Relaxed structures: Mo6PbS8

Biaxial strain was applied to Mo6PbS8 in the (0001) plane. Positive strain is tensile. The atoms and the rest of the lattice relaxed, so that the only stress is the imposed one.

Mo6PbS8 (R-3), relaxed in PBEsol (GPAW):
{"group": "R-3", "cell": {"a": 9.081, "c": 11.439}, "sites": [["Mo", "18f", 0.015, 0.8375, 0.4005], ["Pb", "3a", 0, 0, 0], ["S", "6c", 0, 0, 0.2434], ["S", "18f", 0.008, 0.6335, 0.2493]]}

Mo6PbS8 (R-3), -1.2% biaxial strain in the (0001) plane, relaxed in PBEsol (GPAW):
{"group": "R-3", "cell": {"a": 8.972, "c": 11.514}, "sites": [["Mo", "18f", 0.0151, 0.836, 0.4006], ["Pb", "3a", 0, 0, 0], ["S", "6c", 0, 0, 0.2443], ["S", "18f", 0.005, 0.6329, 0.2481]]}

Mo6PbS8 (R-3), +1.2% biaxial strain in the (0001) plane, relaxed in PBEsol (GPAW):
{"group": "R-3", "cell": {"a": 9.19, "c": 11.374}, "sites": [["Mo", "18f", 0.0147, 0.8391, 0.4007], ["Pb", "3a", 0, 0, 0], ["S", "6c", 0, 0, 0.2428], ["S", "18f", 0.011, 0.6341, 0.2505]]}

Mo6PbS8 (R-3), +2.4% biaxial strain in the (0001) plane, relaxed in PBEsol (GPAW):
{"group": "R-3", "cell": {"a": 9.299, "c": 11.317}, "sites": [["Mo", "18f", 0.0144, 0.1737, 0.401], ["Pb", "3a", 0, 0, 0], ["S", "6c", 0, 0, 0.2424], ["S", "18f", 0.0138, 0.3791, 0.2517]]}

Mo6PbS8 (R-3), +2.4% biaxial strain in the (0001) plane, other dimensions held, relaxed in PBEsol (GPAW):
{"group": "R-3", "cell": {"a": 9.299, "c": 11.441}, "sites": [["Mo", "18f", 0.014, 0.8407, 0.4019], ["Pb", "3a", 0, 0, 0], ["S", "6c", 0, 0, 0.244], ["S", "18f", 0.014, 0.6354, 0.2513]]}
